Relaxed structures: ZrWTe8

Films of ZrWTe8 with (100) faces were cut to different thicknesses. Each has the bulk's composition, and bare surfaces. The in-plane lattice was held at the bulk's, and all atoms relaxed.

The (100) surface of ZrWTe8 (P422), 6.5 Å film, relaxed in PBEsol (VASP):
10
Lattice="6.4806 0 0 0 6.8737 0 0 0 17.233" pbc="T T F"
Te 0.663 1.805 6.445
Te 5.817 5.069 6.445
Te 4.405 1.833 7.53
Te 2.075 5.041 7.53
Zr 0 0 8.616
W 0 3.437 8.616
Te 2.075 1.833 9.703
Te 4.405 5.041 9.703
Te 5.817 1.805 10.788
Te 0.663 5.069 10.788

The (100) surface of ZrWTe8 (P422), 13.0 Å film, relaxed in PBEsol (VASP):
20
Lattice="6.4806 0 0 0 6.8737 0 0 0 23.7136" pbc="T T F"
Te 0.686 1.804 6.553
Te 5.795 5.07 6.553
Te 4.406 1.817 7.622
Te 2.074 5.056 7.622
Zr 0 0 8.727
W 0 3.437 8.722
Te 2.163 1.82 9.611
Te 4.318 5.054 9.611
Te 5.475 1.817 10.82
Te 1.005 5.056 10.82
Te 1.005 1.817 12.894
Te 5.475 5.056 12.894
Te 4.318 1.82 14.102
Te 2.163 5.054 14.102
Zr 0 0 14.987
W 0 3.437 14.992
Te 2.074 1.817 16.092
Te 4.406 5.056 16.092
Te 5.795 1.804 17.161
Te 0.686 5.07 17.161

The (100) surface of ZrWTe8 (P422), 19.4 Å film, relaxed in PBEsol (VASP):
30
Lattice="6.4806 0 0 0 6.8737 0 0 0 30.1942" pbc="T T F"
Te 0.655 1.8 6.51
Te 5.826 5.073 6.51
Te 4.39 1.82 7.627
Te 2.09 5.053 7.627
Zr 0 0 8.709
W 0 3.437 8.699
Te 2.147 1.82 9.626
Te 4.334 5.053 9.626
Te 5.46 1.829 10.791
Te 1.021 5.045 10.791
Te 0.927 1.808 12.96
Te 5.553 5.065 12.96
Te 4.368 1.814 14.158
Te 2.112 5.06 14.158
Zr 0 0 15.097
W 0 3.437 15.097
Te 2.112 1.814 16.036
Te 4.368 5.06 16.036
Te 5.553 1.808 17.234
Te 0.927 5.065 17.234
Te 1.021 1.829 19.403
Te 5.46 5.045 19.403
Te 4.334 1.82 20.568
Te 2.147 5.053 20.568
Zr 0 0 21.486
W 0 3.437 21.495
Te 2.09 1.82 22.567
Te 4.39 5.053 22.567
Te 5.826 1.8 23.685
Te 0.655 5.073 23.685
